Relaxed structures: W2SSe3

In a sheet of W2SSe3, every W atom was replaced by Mo, Sn or Re. Each began in the structure of W2SSe3, and the atoms and the in-plane lattice relaxed within its symmetry.

A sheet of W2SSe3, relaxed in WC (SIESTA):
6
Lattice="5.6459 0 0 0 3.2663 0 0 0 16.4169" pbc="T T F"
Se 3.285 0 6.492
Se 0.465 1.633 6.53
W 5.149 0 8.227
W 2.366 1.633 8.224
S 3.285 0 9.744
Se 0.465 1.633 9.939

A sheet of Mo2SSe3, relaxed in WC (SIESTA):
6
Lattice="5.641 0 0 0 3.2618 0 0 0 16.4113" pbc="T T F"
Se 3.283 0 6.497
Se 0.464 1.631 6.532
Mo 5.146 0 8.219
Mo 2.363 1.631 8.216
S 3.282 0 9.73
Se 0.465 1.631 9.919

A sheet of Sn2SSe3, relaxed in PBEsol (VASP):
6
Lattice="6.5148 0 0 0 3.7658 0 0 0 16.466" pbc="T T F"
Se 2.342 0 6.645
Se 5.604 1.883 6.634
Sn 0.16 0 8.237
Sn 3.443 1.883 8.239
S 4.522 0 9.676
Se 1.256 1.883 9.843

A sheet of Sn2SSe3, relaxed in WC (SIESTA):
6
Lattice="6.5713 0 0 0 3.7971 0 0 0 16.466" pbc="T T F"
Se 2.362 0 6.629
Se 5.652 1.899 6.617
Sn 0.16 0 8.237
Sn 3.473 1.899 8.239
S 4.561 0 9.693
Se 1.267 1.899 9.859

A sheet of Re2SSe3, unstable to distortion according to a learned potential, relaxed in PBEsol (VASP):
6
Lattice="5.8282 0 0 0 3.0802 0 0 0 16.384" pbc="T T F"
Se 3.386 0 6.325
Se 0.553 1.54 6.726
Re 5.011 0 8.203
Re 2.653 1.54 8.213
Se 0.541 1.54 9.691
S 3.355 0 9.874

A sheet of Re2SSe3, unstable to distortion according to a learned potential, relaxed in WC (SIESTA):
6
Lattice="5.8275 0 0 0 3.1096 0 0 0 16.384" pbc="T T F"
Se 3.396 0 6.285
Se 0.552 1.555 6.707
Re 4.999 0 8.209
Re 2.667 1.555 8.22
Se 0.535 1.555 9.726
S 3.349 0 9.886

A sheet of Re2SSe3, held on the lattice of W2SSe3, relaxed in PBEsol (VASP):
6
Lattice="5.608 0 0 0 3.24 0 0 0 16.4169" pbc="T T F"
Se 3.229 0 6.353
Se 0.524 1.62 6.73
Re 4.855 0 8.224
Re 2.59 1.62 8.229
Se 0.514 1.62 9.727
S 3.202 0 9.891

A sheet of Re2SSe3, held on the lattice of W2SSe3, relaxed in WC (SIESTA):
6
Lattice="5.6464 0 0 0 3.2662 0 0 0 16.4169" pbc="T T F"
Se 3.262 0 6.32
Se 0.525 1.633 6.718
Re 4.875 0 8.23
Re 2.618 1.633 8.237
Se 0.514 1.633 9.755
S 3.222 0 9.895
